Relaxed structures: CaTiN2

In CaTiN2, one N atom in 16 (6-fold site) was replaced by Si, P or Se. All runs used one cell of 32 atoms, in which the atoms and the lattice relaxed.

CaTiN2 (Pmmn), relaxed in r2SCAN:
{"group": "Pmmn", "origin": 2, "cell": {"a": 3.634, "b": 3.904, "c": 7.53}, "sites": [["Ca", "2a", 0.25, 0.25, 0.1504], ["N", "2a", 0.25, 0.25, 0.8362], ["N", "2b", 0.25, 0.75, 0.5247], ["Ti", "2a", 0.25, 0.25, 0.5926]]}

CaTiN2 (Pmmn), relaxed in r2SCAN+D3(BJ):
{"group": "Pmmn", "origin": 2, "cell": {"a": 3.589, "b": 3.911, "c": 7.495}, "sites": [["Ca", "2a", 0.25, 0.25, 0.1509], ["N", "2a", 0.25, 0.25, 0.837], ["N", "2b", 0.25, 0.75, 0.5295], ["Ti", "2a", 0.25, 0.25, 0.5929]]}

Si substituting for N (6-fold site) in CaTiN2 (Pmmn), 1 in 16, spin-polarized, relaxed in r2SCAN:
{"group": "Fmm2", "cell": {"a": 7.357, "b": 15.704, "c": 15.504}, "sites": [["Ca", "4a", 0, 0, 0.3993], ["Ca", "4a", 0, 0, 0.9301], ["Ca", "8c", 0, 0.2479, 0.4241], ["Ca", "16e", 0.2404, 0.1359, 0.0715], ["N", "4a", 0, 0, 0.0848], ["N", "8b", 0.25, 0.25, 0.255], ["N", "8c", 0, 0.1252, 0.2386], ["N", "8c", 0, 0.1262, 0.7482], ["N", "8c", 0, 0.25, 0.0843], ["N", "8d", 0.2457, 0, 0.2708], ["N", "16e", 0.2456, 0.1328, 0.9151], ["Si", "4a", 0, 0, 0.5718], ["Ti", "4a", 0, 0, 0.2033], ["Ti", "4a", 0, 0, 0.7253], ["Ti", "8c", 0, 0.2496, 0.2043], ["Ti", "16e", 0.2489, 0.1278, 0.797]]}

Si substituting for N (6-fold site) in CaTiN2 (Pmmn), 1 in 16, spin-polarized, relaxed in PBEsol (doubtful):
{"group": "Fmm2", "cell": {"a": 7.228, "b": 15.712, "c": 15.403}, "sites": [["Ca", "4a", 0, 0, 0.4002], ["Ca", "4a", 0, 0, 0.93], ["Ca", "8c", 0, 0.2477, 0.4238], ["Ca", "16e", 0.2391, 0.1356, 0.0721], ["N", "4a", 0, 0, 0.0836], ["N", "8b", 0.25, 0.25, 0.2584], ["N", "8c", 0, 0.1253, 0.2347], ["N", "8c", 0, 0.1255, 0.7441], ["N", "8c", 0, 0.2493, 0.5838], ["N", "8d", 0.2436, 0, 0.2742], ["N", "16e", 0.246, 0.1329, 0.9156], ["Si", "4a", 0, 0, 0.5721], ["Ti", "4a", 0, 0, 0.2035], ["Ti", "4a", 0, 0, 0.7253], ["Ti", "8c", 0, 0.25, 0.7046], ["Ti", "16e", 0.2497, 0.1274, 0.7967]]}

Si substituting for N (6-fold site) in CaTiN2 (Pmmn), 1 in 16, spin-polarized, relaxed in r2SCAN+D3(BJ):
{"group": "Fmm2", "cell": {"a": 7.267, "b": 15.732, "c": 15.42}, "sites": [["Ca", "4a", 0, 0, 0.3994], ["Ca", "4a", 0, 0, 0.9298], ["Ca", "8c", 0, 0.2478, 0.424], ["Ca", "16e", 0.2402, 0.1357, 0.0721], ["N", "4a", 0, 0, 0.084], ["N", "8b", 0.25, 0.25, 0.2578], ["N", "8c", 0, 0.1252, 0.2362], ["N", "8c", 0, 0.126, 0.7455], ["N", "8c", 0, 0.2495, 0.584], ["N", "8d", 0.2453, 0, 0.2724], ["N", "16e", 0.2454, 0.1324, 0.9156], ["Si", "4a", 0, 0, 0.5713], ["Ti", "4a", 0, 0, 0.2029], ["Ti", "4a", 0, 0, 0.7248], ["Ti", "8c", 0, 0.2498, 0.2044], ["Ti", "16e", 0.2492, 0.1277, 0.7971]]}

P substituting for N (6-fold site) in CaTiN2 (Pmmn), 1 in 16, relaxed in r2SCAN:
{"group": "Fmm2", "cell": {"a": 7.701, "b": 14.989, "c": 15.412}, "sites": [["Ca", "4a", 0, 0, 0.0717], ["Ca", "4a", 0, 0, 0.5976], ["Ca", "8c", 0, 0.2476, 0.5744], ["Ca", "16e", 0.239, 0.1316, 0.9281], ["N", "4a", 0, 0, 0.9133], ["N", "8b", 0.25, 0.25, 0.2606], ["N", "8c", 0, 0.1257, 0.7448], ["N", "8c", 0, 0.1265, 0.2405], ["N", "8c", 0, 0.2474, 0.9171], ["N", "8d", 0.2485, 0, 0.7427], ["N", "16e", 0.2457, 0.1309, 0.0843], ["P", "4a", 0, 0, 0.4272], ["Ti", "4a", 0, 0, 0.2797], ["Ti", "4a", 0, 0, 0.7941], ["Ti", "8c", 0, 0.2496, 0.7971], ["Ti", "16e", 0.2486, 0.1281, 0.2031]]}

P substituting for N (6-fold site) in CaTiN2 (Pmmn), 1 in 16, relaxed in PBEsol:
{"group": "Fmm2", "cell": {"a": 7.751, "b": 14.684, "c": 15.294}, "sites": [["Ca", "4a", 0, 0, 0.4024], ["Ca", "4a", 0, 0, 0.9276], ["Ca", "8c", 0, 0.2474, 0.4254], ["Ca", "16e", 0.2378, 0.1312, 0.0725], ["N", "4a", 0, 0, 0.0862], ["N", "8b", 0.25, 0.25, 0.2347], ["N", "8c", 0, 0.1261, 0.2597], ["N", "8c", 0, 0.1268, 0.7643], ["N", "8c", 0, 0.2467, 0.0822], ["N", "8d", 0.2484, 0, 0.2522], ["N", "16e", 0.2462, 0.1303, 0.9163], ["P", "4a", 0, 0, 0.5724], ["Ti", "4a", 0, 0, 0.2063], ["Ti", "4a", 0, 0, 0.7203], ["Ti", "8c", 0, 0.2498, 0.203], ["Ti", "16e", 0.2489, 0.1282, 0.7966]]}

P substituting for N (6-fold site) in CaTiN2 (Pmmn), 1 in 16, relaxed in r2SCAN+D3(BJ):
{"group": "Fmm2", "cell": {"a": 7.754, "b": 14.73, "c": 15.326}, "sites": [["Ca", "4a", 0, 0, 0.0722], ["Ca", "4a", 0, 0, 0.5976], ["Ca", "8c", 0, 0.2474, 0.5746], ["Ca", "16e", 0.2382, 0.1314, 0.9276], ["N", "4a", 0, 0, 0.9137], ["N", "8b", 0.25, 0.25, 0.2648], ["N", "8c", 0, 0.1261, 0.7408], ["N", "8c", 0, 0.1268, 0.2364], ["N", "8c", 0, 0.247, 0.9178], ["N", "8d", 0.2485, 0, 0.747], ["N", "16e", 0.2461, 0.1305, 0.0837], ["P", "4a", 0, 0, 0.4275], ["Ti", "4a", 0, 0, 0.2801], ["Ti", "4a", 0, 0, 0.7941], ["Ti", "8c", 0, 0.2498, 0.7974], ["Ti", "16e", 0.2488, 0.1282, 0.2029]]}

Se substituting for N (6-fold site) in CaTiN2 (Pmmn), 1 in 16, relaxed in r2SCAN:
{"group": "Fmm2", "cell": {"a": 7.923, "b": 14.545, "c": 15.36}, "sites": [["Ca", "4a", 0, 0, 0.0717], ["Ca", "4a", 0, 0, 0.6014], ["Ca", "8c", 0, 0.2463, 0.576], ["Ca", "16e", 0.2321, 0.1334, 0.9274], ["N", "4a", 0, 0, 0.9152], ["N", "8b", 0.25, 0.25, 0.2678], ["N", "8c", 0, 0.126, 0.2289], ["N", "8c", 0, 0.126, 0.7367], ["N", "8c", 0, 0.248, 0.9167], ["N", "8d", 0.2487, 0, 0.7558], ["N", "16e", 0.2496, 0.1288, 0.0838], ["Se", "4a", 0, 0, 0.4291], ["Ti", "4a", 0, 0, 0.2737], ["Ti", "4a", 0, 0, 0.7946], ["Ti", "8c", 0, 0.2496, 0.295], ["Ti", "16e", 0.2498, 0.1279, 0.204]]}

Se substituting for N (6-fold site) in CaTiN2 (Pmmn), 1 in 16, relaxed in PBEsol:
{"group": "Fmm2", "cell": {"a": 7.924, "b": 14.322, "c": 15.243}, "sites": [["Ca", "4a", 0, 0, 0.0725], ["Ca", "4a", 0, 0, 0.6009], ["Ca", "8c", 0, 0.2461, 0.576], ["Ca", "16e", 0.2314, 0.1326, 0.9267], ["N", "4a", 0, 0, 0.9162], ["N", "8b", 0.25, 0.25, 0.2697], ["N", "8c", 0, 0.1259, 0.734], ["N", "8c", 0, 0.1259, 0.2258], ["N", "8c", 0, 0.2478, 0.9168], ["N", "8d", 0.2487, 0, 0.7606], ["N", "16e", 0.25, 0.1283, 0.0833], ["Se", "4a", 0, 0, 0.4296], ["Ti", "4a", 0, 0, 0.2738], ["Ti", "4a", 0, 0, 0.7949], ["Ti", "8c", 0, 0.2493, 0.2945], ["Ti", "16e", 0.2498, 0.1276, 0.7044]]}

Se substituting for N (6-fold site) in CaTiN2 (Pmmn), 1 in 16, relaxed in r2SCAN+D3(BJ):
{"group": "Fmm2", "cell": {"a": 7.938, "b": 14.345, "c": 15.279}, "sites": [["Ca", "4a", 0, 0, 0.0723], ["Ca", "4a", 0, 0, 0.6011], ["Ca", "8c", 0, 0.2464, 0.5759], ["Ca", "16e", 0.2319, 0.1327, 0.9268], ["N", "4a", 0, 0, 0.9161], ["N", "8b", 0.25, 0.25, 0.2695], ["N", "8c", 0, 0.1258, 0.2262], ["N", "8c", 0, 0.126, 0.7343], ["N", "8c", 0, 0.248, 0.9169], ["N", "8d", 0.2486, 0, 0.76], ["N", "16e", 0.2498, 0.1284, 0.0833], ["Se", "4a", 0, 0, 0.4296], ["Ti", "4a", 0, 0, 0.274], ["Ti", "4a", 0, 0, 0.7952], ["Ti", "8c", 0, 0.2493, 0.2951], ["Ti", "16e", 0.2499, 0.1277, 0.7039]]}
